Tetragonal CaPtNiSi2 from first principles

This crystal was built from CaIrCoSi2 (I-4m2) by replacing Co by Mn, then replacing Ir by Pt, then replacing Mn by Ni.

We optimised the atoms and lattice with plane-wave r2SCAN, keeping the symmetry. For comparison we relaxed it with the hybrid HSE06, PBEsol and the machine-learned potential PET-OMat-S.

Computing times, on virtual CPUs of a shared AMD EPYC server
Method | k-points | One run
r2SCAN | 10×10×10 | 61 s on 1 CPU
PBEsol | 10×10×10 | 41 s on 1 CPU
r2SCAN (second run) | 10×10×10 | 36 s on 1 CPU
HSE06 | 8×8×8 | 51 s on 4 CPUs
PET-OMat-S | n/a | under 1 s on 1 CPU
PBEsol+DMFT (w2dynamics) | 12×12×12 | not given
One run is the wall time to compute the 5-atom cell from scratch, at fixed geometry with those k-points, plus any analysis of its bands, orbitals and charges, which differs between methods. DMFT's k-points and times are for primitive cells, which can have fewer atoms, and one run covers its bands and all the iterations of its loop.

The properties listed below are for a state with no moment on Ni. HSE06 tends to make a metal's bands too wide and its moments too large, so a GGA is often nearer to measurement. The density of states is a broadened average over interpolated bands, and can be 20% or more from the value at the Fermi level itself.

The crystal is tetragonal (I-4m2). Its primitive cell in POSCAR format:
CaPtNiSi2
1.0
0 -4.0683 0
-4.0683 0 0
2.0341 -2.0341 -4.9251
Si Ca Ni Pt
2 1 1 1
Direct
0.3755 0.6245 0.249
0.6245 0.3755 0.751
0 0 0
0.25 0.25 0.5
0.75 0.75 0.5

At 0 K, r2SCAN finds no imaginary vibration at the zone centre.

Property | r2SCAN | HSE06 | PBEsol | PET-OMat-S
Formation energy (eV/atom) | −0.820 | −0.805 | −0.827 | −0.782
Volume per atom (Å³) | 16.30 | 16.22 | 16.04 | 16.53
Bulk modulus (GPa) | n/a | 118 | 123 | 112
Density of states at E_F (states/eV per atom) | 0.54 | 0.41 | 0.57 | n/a
Shear modulus (GPa) | n/a | n/a | 49 | 40
Debye temperature from elasticity (K) | n/a | n/a | 343 | 312
Highest phonon at Γ (cm⁻¹) | 390 | 372 | 404 | 385

It has no band gap in r2SCAN. It has none in HSE06 either. Dynamical mean-field theory (PBEsol+DMFT in w2dynamics; U = 8.5 eV and J = 0.93 eV on Ni d) describes the paramagnet at 600 K. Such results depend on U and J. The paramagnet is a Fermi liquid. It has a mass enhancement of 1.1 and no large unscreened d moment.